Relaxed structures: Sn4SiGe3

In Sn4SiGe3, every Sn atom was replaced by Mg or Hg. Each began in the structure of Sn4SiGe3, and the atoms and the lattice relaxed within its symmetry.

Sn4SiGe3 (R3m), relaxed in r2SCAN+SOC (our DFT code):
{"group": "R3m", "cell": {"a": 4.307, "c": 42.541}, "sites": [["Ge", "3a", 0, 0, 0.505], ["Ge", "3a", 0, 0, 0.5628], ["Ge", "3a", 0, 0, 0.9947], ["Si", "3a", 0, 0, 0.312], ["Sn", "3a", 0, 0, 0.0571], ["Sn", "3a", 0, 0, 0.2506], ["Sn", "3a", 0, 0, 0.7508], ["Sn", "3a", 0, 0, 0.8172]]}

Sn4SiGe3 (R3m), relaxed in MS0 (VASP):
{"group": "R3m", "cell": {"a": 4.29, "c": 42.599}, "sites": [["Ge", "3a", 0, 0, 0.5055], ["Ge", "3a", 0, 0, 0.563], ["Ge", "3a", 0, 0, 0.9943], ["Si", "3a", 0, 0, 0.3116], ["Sn", "3a", 0, 0, 0.0568], ["Sn", "3a", 0, 0, 0.2505], ["Sn", "3a", 0, 0, 0.7509], ["Sn", "3a", 0, 0, 0.8172]]}

Hg4SiGe3 (R3m), unstable to distortion according to a learned potential, relaxed in r2SCAN+SOC (our DFT code):
{"group": "R3m", "cell": {"a": 3.898, "c": 47.515}, "sites": [["Ge", "3a", 0, 0, 0.0066], ["Ge", "3a", 0, 0, 0.4396], ["Ge", "3a", 0, 0, 0.4909], ["Hg", "3a", 0, 0, 0.1864], ["Hg", "3a", 0, 0, 0.2443], ["Hg", "3a", 0, 0, 0.7418], ["Hg", "3a", 0, 0, 0.9514], ["Si", "3a", 0, 0, 0.689]]}

Hg4SiGe3 (R3m), unstable to distortion according to a learned potential, relaxed in MS0 (VASP):
{"group": "R3m", "cell": {"a": 3.904, "c": 47.22}, "sites": [["Ge", "3a", 0, 0, 0.5091], ["Ge", "3a", 0, 0, 0.5607], ["Ge", "3a", 0, 0, 0.993], ["Hg", "3a", 0, 0, 0.0485], ["Hg", "3a", 0, 0, 0.2576], ["Hg", "3a", 0, 0, 0.7558], ["Hg", "3a", 0, 0, 0.8143], ["Si", "3a", 0, 0, 0.311]]}

Hg4SiGe3 (R3m), unstable to distortion according to a learned potential, relaxed in HSE06 (our DFT code):
{"group": "R3m", "cell": {"a": 3.861, "c": 49.179}, "sites": [["Ge", "3a", 0, 0, 0.5105], ["Ge", "3a", 0, 0, 0.5603], ["Ge", "3a", 0, 0, 0.9933], ["Hg", "3a", 0, 0, 0.0471], ["Hg", "3a", 0, 0, 0.2598], ["Hg", "3a", 0, 0, 0.7558], ["Hg", "3a", 0, 0, 0.8122], ["Si", "3a", 0, 0, 0.3111]]}

Hg4SiGe3 (R3m), unstable to distortion according to a learned potential, relaxed in LDA (CP2K):
{"group": "R3m", "cell": {"a": 3.799, "c": 47.404}, "sites": [["Ge", "3a", 0, 0, 0.5095], ["Ge", "3a", 0, 0, 0.5603], ["Ge", "3a", 0, 0, 0.9941], ["Hg", "3a", 0, 0, 0.0486], ["Hg", "3a", 0, 0, 0.2588], ["Hg", "3a", 0, 0, 0.755], ["Hg", "3a", 0, 0, 0.8123], ["Si", "3a", 0, 0, 0.3113]]}

Hg4SiGe3 (R3m), held on the lattice of Sn4SiGe3, relaxed in HSE06 (our DFT code):
{"group": "R3m", "cell": {"a": 4.308, "c": 42.453}, "sites": [["Ge", "3a", 0, 0, 0.0071], ["Ge", "3a", 0, 0, 0.4549], ["Ge", "3a", 0, 0, 0.5174], ["Hg", "3a", 0, 0, 0.1541], ["Hg", "3a", 0, 0, 0.2335], ["Hg", "3a", 0, 0, 0.7503], ["Hg", "3a", 0, 0, 0.9432], ["Si", "3a", 0, 0, 0.6896]]}
